Relaxed structures: TaSn2

In TaSn2, every Sn atom was replaced by Ge, In or Pb. Each began in the structure of TaSn2, and the atoms and the lattice relaxed within its symmetry.

TaIn2 (P6222), unstable to distortion according to a learned potential, relaxed in r2SCAN:
{"group": "P6_222", "cell": {"a": 5.427, "c": 7.348}, "sites": [["In", "6i", 0.1747, 0.3495, 0], ["Ta", "3c", 0, 0.5, "2/3"]]}

TaIn2 (P6222), unstable to distortion according to a learned potential, relaxed in PBEsol:
{"group": "P6_222", "cell": {"a": 5.362, "c": 7.355}, "sites": [["In", "6i", 0.1744, 0.3488, 0], ["Ta", "3c", 0, 0.5, "2/3"]]}

TaIn2 (P6222), unstable to distortion according to a learned potential, relaxed in HSE06:
{"group": "P6_222", "cell": {"a": 5.44, "c": 7.321}, "sites": [["In", "6i", 0.1752, 0.3504, 0], ["Ta", "3c", 0, 0.5, "2/3"]]}

TaPb2 (P6222), relaxed in r2SCAN:
{"group": "P6_222", "cell": {"a": 5.614, "c": 7.593}, "sites": [["Pb", "6i", 0.1712, 0.3425, 0], ["Ta", "3c", 0, 0.5, "2/3"]]}

TaPb2 (P6222), relaxed in PBEsol:
{"group": "P6_222", "cell": {"a": 5.563, "c": 7.569}, "sites": [["Pb", "6i", 0.171, 0.3421, 0], ["Ta", "3c", 0, 0.5, "2/3"]]}

TaPb2 (P6222), relaxed in HSE06:
{"group": "P6_222", "cell": {"a": 5.588, "c": 7.561}, "sites": [["Pb", "6i", 0.1708, 0.3415, 0], ["Ta", "3c", 0, 0.5, "2/3"]]}

TaIn2 (P6222), held on the lattice of TaSn2, relaxed in r2SCAN:
{"group": "P6_222", "cell": {"a": 5.366, "c": 7.416}, "sites": [["In", "6i", 0.1739, 0.3479, 0], ["Ta", "3c", 0, 0.5, "2/3"]]}

TaIn2 (P6222), held on the lattice of TaSn2, relaxed in PBEsol:
{"group": "P6_222", "cell": {"a": 5.333, "c": 7.382}, "sites": [["In", "6i", 0.174, 0.3479, 0], ["Ta", "3c", 0, 0.5, "2/3"]]}

TaIn2 (P6222), held on the lattice of TaSn2, relaxed in HSE06:
{"group": "P6_222", "cell": {"a": 5.354, "c": 7.39}, "sites": [["In", "6i", 0.1742, 0.3483, 0], ["Ta", "3c", 0, 0.5, "2/3"]]}
